SbNi7O12 (Cm)

The starting structure is that of BiMn7O12 (Cm), with Mn replaced by Ni, and Bi replaced by Sb.

VASP relaxed the atoms and the lattice in PBE+U, with PBE PAW potentials (O, Ni_pv, Sb), a 520 eV cutoff, Gaussian smearing of 0.05 eV, U = 6.2 eV on Ni d and 5×5×5 k-points along the computed cell's own vectors. r2SCAN was run once at that geometry, with no U, from the same starting spins. The spins are collinear and spin–orbit coupling is left out, so no moment has an orbital part. An atom's moment is the part within a sphere round it, so the atoms' moments needn't add up to the cell's. In a test, such moments on V to Ni lay typically 0.2 to 0.4 μB from measured ordered moments. In a test, a search of spin orders like the one below ended with antiparallel spins for three in four known antiferromagnets, and with parallel ones for seven in eight ferromagnets.

Computing times, on virtual CPUs of a shared Intel Xeon server
Method | k-points | Work | Runs | Total CPU time
PBE+U (VASP) | 5×5×5 | 1 cell of 20 atoms, relaxed | 12 | 22 h
r2SCAN (VASP) | 5×5×5 | 1 cell of 20 atoms, fixed geometry | 1 | 1.9 h
A total includes any relaxation, mostly from another method's geometry, and further runs for band edges, spin states, other properties or references, whose cells and meshes can differ.

A machine-learned potential finds that the relaxed structure, once disturbed, distorts and gains about 43 meV per atom or more. In a metal, r2SCAN tends to overstate moments. The PBE+U formation energy is against the pure elements, each relaxed by the same method but with no U on Ni. It includes the fitted corrections of Wang et al. (2021) that the Materials Project uses: −0.687 eV for each O and −2.541 eV for each Ni. In a test on known compounds, such values lay typically 0.05 eV per atom from measured enthalpies, and over 0.18 in one case of ten. It doesn't show whether the crystal is stable against other compounds.

The crystal is monoclinic, Cm (No. 8), with a = 10.318 Å, b = 7.287 Å, c = 7.363 Å, β = 134.0°. These and the sites are of the conventional cell, and the computed one has 20 atoms.

Element | Site | Position | Spin moment in PBE+U (μB) | Spin moment in r2SCAN (μB)
O | 2a | 0.3086, 0, 0.4624 | −0.29 | 0.03
O | 2a | 0.3443, 0, 0.1362 | −0.18 | 0.11
O | 2a | 0.7070, 0, 0.5285 | −0.09 | 0.02
O | 2a | 0.6984, 0, 0.8621 | −0.20 | 0.03
O | 4b | 0.1750, 0.3132, 0.1770 | −0.26 | 0.04
O | 4b | 0.0005, 0.1699, 0.7072 | −0.16 | 0.04
O | 4b | 0.3288, 0.2008, 0.8225 | −0.20 | 0.06
O | 4b | 0.4988, 0.3166, 0.3305 | −0.22 | 0.07
Ni | 2a | 0.5065, 0, 0.4925 | 1.40 | 1.01
Ni | 2a | 0.4966, 0, 0.0058 | 1.39 | 1.04
Ni | 2a | 0.9943, 0, 0.5054 | 1.33 | 0.93
Ni | 4b | 0.2439, 0.2381, 0.4856 | 1.44 | 1.08
Ni | 4b | 0.2542, 0.2509, 0.0069 | 1.47 | 1.12
Sb | 2a | 0.9484, 0, 0.9058 | −0.15 | 0.11

Net spin moment of the 20-atom cell: PBE+U gives 7.02 μB, r2SCAN gives 8.27 μB
Formation energy: PBE+U gives −0.984 eV/atom
Volume: PBE+U gives 9.96 Å³ per atom

In PBE+U the state given has parallel spins, and no gap or one of under 0.1 eV. Its spins started with sizes of 3 μB on Ni. The crystal was first relaxed from a start with parallel spins, and two other patterns of signs were then tried at that geometry. The first state is the one given. The nearest other had antiparallel spins that don't cancel, with a net moment of 2.77 μB for this cell, and lay 59 meV per atom of Ni above it. An order that wasn't tried may lie lower. The relaxation kept the symmetry of the atoms and their starting spins. Any distortions of under 0.02 Å were then averaged out. r2SCAN reached another spin state than PBE+U did.